Relaxed structures: Pb2RuBiO6

Films of Pb2RuBiO6 with (001) faces were cut to different thicknesses. Each has the bulk's composition, and bare surfaces. Indices refer to the conventional cell of the ordered crystal (P21/c). The in-plane lattice was held at the bulk's, and all atoms relaxed.

Pb2RuBiO6 (P21/c), spin-polarized, not the ground state, relaxed in PBEsol:
{"group": "P2_1/c", "cell": {"a": 5.659, "b": 6.065, "c": 10.029, "beta": 124.14}, "sites": [["Bi", "2a", 0, 0, 0], ["O", "4e", 0.1784, 0.6718, 0.9692], ["O", "4e", 0.2628, 0.2356, 0.9413], ["O", "4e", 0.3656, 0.5465, 0.7738], ["Pb", "4e", 0.2299, 0.5427, 0.238], ["Ru", "2d", 0.5, 0, 0.5]]}

Pb2RuBiO6 (P21/c), spin-polarized, not the ground state, relaxed in r2SCAN:
{"group": "P2_1/c", "cell": {"a": 5.67, "b": 6.128, "c": 10.1, "beta": 124.09}, "sites": [["Bi", "2a", 0, 0, 0], ["O", "4e", 0.1838, 0.6729, 0.976], ["O", "4e", 0.2585, 0.2413, 0.9445], ["O", "4e", 0.355, 0.5456, 0.7731], ["Pb", "4e", 0.2274, 0.5423, 0.233], ["Ru", "2d", 0.5, 0, 0.5]]}

The (001) surface of Pb2RuBiO6 (P21/c), 4.2 Å film, spin-polarized, not the ground state, relaxed in HSE06:
10
Lattice="5.6383 0 0 0 6.1598 0 0 0 16.9517" pbc="T T F"
Pb 2.563 6.032 6.721
O 5.385 0.511 6.851
O 1.213 4.658 7.786
O 3.879 5.151 8.42
Ru 5.625 0 8.476
O 1.732 1.008 8.532
Bi 2.806 3.08 8.476
O 4.398 1.502 9.166
O 0.226 5.649 10.101
Pb 3.048 0.128 10.231

The (001) surface of Pb2RuBiO6 (P21/c), 4.2 Å film, spin-polarized, not the ground state, relaxed in PBEsol:
10
Lattice="5.6586 0 0 0 6.0656 0 0 0 16.9517" pbc="T T F"
Pb 2.536 6.043 6.723
O 5.484 0.552 6.808
O 1.246 4.578 7.81
O 3.918 5.053 8.322
Ru 5.645 0 8.476
Bi 2.816 3.033 8.476
O 1.714 1.012 8.63
O 4.386 1.487 9.142
O 0.148 5.513 10.144
Pb 3.096 0.023 10.228

The (001) surface of Pb2RuBiO6 (P21/c), 4.2 Å film, spin-polarized, not the ground state, relaxed in r2SCAN:
10
Lattice="5.6702 0 0 0 6.1265 0 0 0 16.9517" pbc="T T F"
Pb 2.571 6.033 6.713
O 5.425 0.541 6.831
O 1.228 4.621 7.771
O 3.9 5.121 8.392
Ru 5.657 0 8.476
Bi 2.822 3.063 8.476
O 1.743 1.006 8.559
O 4.415 1.506 9.18
O 0.219 5.586 10.12
Pb 3.073 0.093 10.239

The (001) surface of Pb2RuBiO6 (P21/c), 8.3 Å film, spin-polarized, not the ground state, relaxed in HSE06:
20
Lattice="5.6383 0 0 0 6.1598 0 0 0 21.1018" pbc="T T F"
O 5.152 0.288 6.765
Pb 2.524 5.795 6.861
O 1.034 4.671 8.211
O 1.638 1.068 8.348
Ru 5.498 0.032 8.476
Bi 2.868 2.907 8.462
O 3.886 5.131 8.675
O 4.478 1.603 9.062
O 2.424 2.896 10.479
Pb 0.031 3.329 10.55
Pb 2.748 0.249 10.552
O 0.356 5.976 10.622
O 3.939 4.682 12.04
O 4.531 2.051 12.427
Ru 2.92 3.112 12.626
Bi 5.549 5.987 12.64
O 1.141 4.148 12.754
O 1.745 1.591 12.891
Pb 0.255 2.715 14.241
O 3.266 3.368 14.337

The (001) surface of Pb2RuBiO6 (P21/c), 8.3 Å film, spin-polarized, not the ground state, relaxed in PBEsol:
20
Lattice="5.6586 0 0 0 6.0656 0 0 0 21.1018" pbc="T T F"
O 5.043 0.274 6.797
Pb 2.635 5.764 6.858
O 1.054 4.548 8.213
O 1.599 1.058 8.34
Ru 5.534 0.029 8.511
Bi 2.829 2.935 8.474
O 3.9 5.014 8.748
O 4.483 1.556 9.13
O 2.387 2.831 10.527
Pb 5.655 3.286 10.53
Pb 2.793 0.253 10.572
O 0.402 5.864 10.575
O 3.964 4.588 11.972
O 4.548 1.981 12.354
Ru 2.914 3.062 12.591
Bi 5.619 5.968 12.627
O 1.19 4.091 12.762
O 1.735 1.515 12.889
Pb 0.154 2.731 14.244
O 3.405 3.307 14.305

The (001) surface of Pb2RuBiO6 (P21/c), 8.3 Å film, spin-polarized, not the ground state, relaxed in r2SCAN:
20
Lattice="5.6702 0 0 0 6.1265 0 0 0 21.1018" pbc="T T F"
O 5.113 0.283 6.767
Pb 2.574 5.797 6.85
O 1.046 4.618 8.209
O 1.624 1.066 8.346
Ru 5.528 0.028 8.488
Bi 2.873 2.922 8.45
O 3.893 5.082 8.699
O 4.494 1.587 9.09
O 2.426 2.88 10.483
Pb 0.031 3.307 10.532
Pb 2.764 0.244 10.57
O 0.369 5.943 10.618
O 3.971 4.65 12.012
O 4.572 2.019 12.402
Ru 2.937 3.092 12.614
Bi 5.592 5.985 12.652
O 1.171 4.129 12.756
O 1.749 1.555 12.893
Pb 0.221 2.733 14.251
O 3.352 3.346 14.335

The (001) surface of Pb2RuBiO6 (P21/c), 12.5 Å film, spin-polarized, not the ground state, relaxed in HSE06:
30
Lattice="5.6383 0 0 0 6.1598 0 0 0 25.2519" pbc="T T F"
O 4.99 0.347 6.772
Pb 2.623 5.75 6.783
O 0.976 4.624 8.042
O 1.668 0.989 8.315
Ru 5.529 6.112 8.441
Bi 2.917 2.804 8.543
O 3.875 5.04 8.662
O 4.459 1.522 9.173
O 0.392 5.777 10.401
Pb 2.784 0.041 10.475
O 2.416 2.924 10.623
Pb 0.019 3.389 10.693
O 3.879 4.624 12.298
O 4.387 2.006 12.493
Bi 5.612 0 12.626
Ru 2.793 3.08 12.626
O 1.198 4.154 12.759
O 1.706 1.536 12.954
Pb 5.566 2.77 14.559
O 3.169 3.236 14.629
Pb 2.801 6.118 14.777
O 5.193 0.383 14.851
O 1.126 4.638 16.078
O 1.71 1.119 16.59
Bi 2.668 3.356 16.708
Ru 0.056 0.048 16.811
O 3.917 5.171 16.937
O 4.609 1.536 17.21
Pb 2.962 0.41 18.469
O 0.595 5.812 18.48

The (001) surface of Pb2RuBiO6 (P21/c), 12.5 Å film, spin-polarized, not the ground state, relaxed in PBEsol:
30
Lattice="5.6586 0 0 0 6.0656 0 0 0 25.2519" pbc="T T F"
O 4.952 0.353 6.793
Pb 2.672 5.728 6.786
O 1.008 4.536 8.083
O 1.625 1.023 8.279
Bi 2.852 2.881 8.547
Ru 5.562 6.06 8.472
O 3.898 4.978 8.723
O 4.491 1.547 9.189
O 0.421 5.768 10.391
Pb 2.807 0.149 10.525
O 2.339 2.795 10.655
Pb 5.613 3.311 10.665
O 3.832 4.624 12.2
O 4.443 2.003 12.428
Bi 5.632 0 12.626
Ru 2.803 3.033 12.626
O 1.162 4.062 12.824
O 1.773 1.442 13.051
Pb 5.651 2.754 14.586
O 3.266 3.27 14.597
Pb 2.798 5.916 14.727
O 5.184 0.297 14.861
O 1.114 4.519 16.063
O 1.707 1.087 16.528
Bi 2.753 3.185 16.705
Ru 0.043 0.006 16.779
O 3.98 5.042 16.973
O 4.597 1.53 17.169
Pb 2.933 0.338 18.466
O 0.653 5.713 18.459

The (001) surface of Pb2RuBiO6 (P21/c), 12.5 Å film, spin-polarized, not the ground state, relaxed in r2SCAN:
30
Lattice="5.6702 0 0 0 6.1265 0 0 0 25.2519" pbc="T T F"
O 4.969 0.348 6.766
Pb 2.662 5.754 6.764
O 0.984 4.576 8.054
O 1.659 1 8.295
Ru 5.565 6.088 8.448
Bi 2.92 2.836 8.515
O 3.89 5.011 8.689
O 4.491 1.541 9.179
O 0.41 5.769 10.4
Pb 2.801 0.085 10.501
O 2.403 2.889 10.614
Pb 0.01 3.346 10.661
O 3.872 4.639 12.279
O 4.432 2.007 12.464
Bi 5.643 0 12.626
Ru 2.808 3.063 12.626
O 1.185 4.12 12.788
O 1.744 1.488 12.973
Pb 5.607 2.781 14.591
O 3.213 3.237 14.638
Pb 2.816 6.041 14.751
O 5.206 0.357 14.852
O 1.126 4.586 16.073
O 1.727 1.116 16.563
Bi 2.697 3.29 16.737
Ru 0.052 0.039 16.804
O 3.958 5.127 16.957
O 4.633 1.551 17.197
Pb 2.954 0.373 18.488
O 0.648 5.779 18.486

The (001) surface of Pb2RuBiO6 (P21/c), 16.6 Å film, spin-polarized, not the ground state, relaxed in HSE06:
40
Lattice="5.6383 0 0 0 6.1598 0 0 0 29.4019" pbc="T T F"
O 5.091 0.306 6.653
Pb 2.573 5.786 6.717
O 1.034 4.668 8.045
O 1.651 1.058 8.201
Ru 5.52 0.018 8.354
Bi 2.875 2.884 8.39
O 3.892 5.113 8.572
O 4.478 1.59 8.987
Pb 2.789 0.167 10.399
O 2.425 2.887 10.437
O 0.377 5.928 10.409
Pb 0.015 3.329 10.5
O 3.945 4.698 11.975
O 4.499 2.065 12.35
Ru 2.873 3.112 12.519
Bi 5.594 6.025 12.483
O 1.211 4.18 12.643
O 1.807 1.609 12.889
Pb 0.05 2.727 14.336
O 3.294 3.447 14.303
O 5.097 0.367 15.099
Pb 2.703 5.807 15.066
O 0.945 4.689 16.513
O 1.542 1.1 16.759
Ru 5.518 0.033 16.883
Bi 2.797 2.945 16.919
O 3.892 5.145 17.052
O 4.446 1.618 17.427
Pb 2.738 0.25 18.902
O 2.376 2.848 18.992
Pb 5.601 3.247 19.003
O 0.328 5.967 18.965
O 3.913 4.67 20.415
O 4.499 2.033 20.829
Ru 2.871 3.097 21.048
Bi 5.516 5.964 21.011
O 1.101 4.138 21.201
O 1.719 1.588 21.357
Pb 0.18 2.706 22.685
O 3.3 3.385 22.749

The (001) surface of Pb2RuBiO6 (P21/c), 16.6 Å film, spin-polarized, not the ground state, relaxed in PBEsol:
40
Lattice="5.6586 0 0 0 6.0656 0 0 0 29.4019" pbc="T T F"
O 4.993 0.306 6.768
Pb 2.657 5.737 6.796
O 1.032 4.553 8.136
O 1.61 1.048 8.261
Ru 5.548 0.023 8.469
Bi 2.831 2.908 8.494
O 3.901 5.004 8.718
O 4.491 1.561 9.128
O 0.409 5.843 10.447
Pb 2.803 0.195 10.521
O 2.35 2.79 10.568
Pb 5.625 3.316 10.592
O 3.888 4.618 12.042
O 4.515 2.004 12.36
Ru 2.863 3.046 12.573
Bi 5.636 6.054 12.596
O 1.204 4.073 12.782
O 1.837 1.439 13.006
O 3.34 3.358 14.394
Pb 0.04 2.78 14.514
Pb 2.722 5.813 14.888
O 5.081 0.325 15.008
O 0.926 4.472 16.396
O 1.559 1.04 16.62
Ru 5.558 0.013 16.829
Bi 2.785 3.021 16.805
O 3.906 5.036 17.042
O 4.533 1.585 17.36
Pb 2.796 0.284 18.809
O 0.413 5.823 18.833
Pb 5.618 3.227 18.881
O 2.353 2.81 18.955
O 3.93 4.594 20.274
O 4.52 1.971 20.684
Ru 2.873 3.056 20.933
Bi 5.59 5.941 20.908
O 1.152 4.081 21.141
O 1.73 1.52 21.266
Pb 0.105 2.705 22.606
O 3.428 3.339 22.634

The (001) surface of Pb2RuBiO6 (P21/c), 16.6 Å film, spin-polarized, not the ground state, relaxed in r2SCAN:
40
Lattice="5.6702 0 0 0 6.1265 0 0 0 29.4019" pbc="T T F"
O 5.035 0.312 6.691
Pb 2.627 5.778 6.733
O 1.024 4.616 8.08
O 1.64 1.053 8.219
Ru 5.549 0.016 8.396
Bi 2.878 2.893 8.413
O 3.898 5.066 8.633
O 4.496 1.588 9.05
O 0.39 5.901 10.432
Pb 2.8 0.171 10.455
O 2.409 2.859 10.478
Pb 0.003 3.323 10.523
O 3.945 4.667 12.009
O 4.532 2.027 12.358
Ru 2.881 3.087 12.539
Bi 5.632 6.058 12.53
O 1.225 4.142 12.705
O 1.82 1.531 12.938
O 3.333 3.413 14.348
Pb 0.043 2.765 14.423
Pb 2.725 5.829 14.978
O 5.105 0.349 15.054
O 0.949 4.595 16.464
O 1.543 1.078 16.697
Ru 5.557 0.023 16.862
Bi 2.806 2.995 16.872
O 3.907 5.09 17.044
O 4.493 1.604 17.393
Pb 2.765 0.26 18.879
Pb 5.639 3.235 18.947
O 0.36 5.922 18.924
O 2.379 2.837 18.969
O 3.943 4.652 20.352
O 4.541 2.002 20.769
Ru 2.89 3.079 21.006
Bi 5.561 5.956 20.988
O 1.128 4.116 21.183
O 1.744 1.553 21.322
Pb 0.141 2.714 22.669
O 3.403 3.375 22.711
